Computed properties of ScCuMn2S4 (P4/mmm)

This crystal was modelled from ScCuCr2S4 (P4/mmm; itself made from CaFeO2 by substitution) by replacing Cr by Mn.

Method
PBE: plane-wave DFT (GPAW), gave the structure
PET-OMat-S: machine-learned potential, relaxed for itself

Computing times, on virtual CPUs of a shared server
Method | k-points | One run
PBE (GPAW) | 5×5×5 | 4.6 min on 8 CPUs
PET-OMat-S | n/a | under 1 s on 1 CPU
One run is the wall time to compute the 16-atom cell from scratch, at fixed geometry with those k-points, plus any analysis of its bands, orbitals and charges, which differs between methods.

A machine-learned potential finds that this structure, once disturbed, distorts and gains at least 116 meV per atom. The density of states is a broadened average over interpolated bands, and can be 20% or more from the value at the Fermi level itself. The formation energy's elemental references include antiferromagnetic fcc Mn and the S8 molecule. The spins were started parallel, and another order may lie lower.

Properties
Formation energy (eV/atom): PBE gives −0.533, PET-OMat-S gives −0.548
Spin moment per atom (μB): PBE gives 0.32
Volume per atom (Å³): PBE gives 16.18, PET-OMat-S gives 16.03
Density of states within 0.4 eV of E_F (states/eV per atom): PBE gives 0.54

It has no band gap in PBE, and the states at the Fermi level are mainly Mn d.

Stability
At 0 K, PET-OMat-S finds it unstable, with imaginary vibration at the zone centre (down to 225i cm⁻¹).

Structure
The crystal is tetragonal (P4/mmm). Its 16-atom cell in extended XYZ format, in Å:
16
Lattice="-4.3884 -4.3884 0 -4.3884 4.3884 0 0 0 -6.7201" pbc="T T T"
S -4.388 -2.194 -1.681
S -6.583 0 -1.681
S -4.388 -2.194 -5.039
S -6.583 0 -5.039
S -4.388 2.194 -1.681
S -2.194 0 -1.681
S -4.388 2.194 -5.039
S -2.194 0 -5.039
Sc -2.194 -2.194 0
Sc -2.194 2.194 0
Mn 0 0 -1.03
Mn 0 0 -5.69
Mn -4.388 0 -1.03
Mn -4.388 0 -5.69
Cu -2.194 -2.194 -3.36
Cu -2.194 2.194 -3.36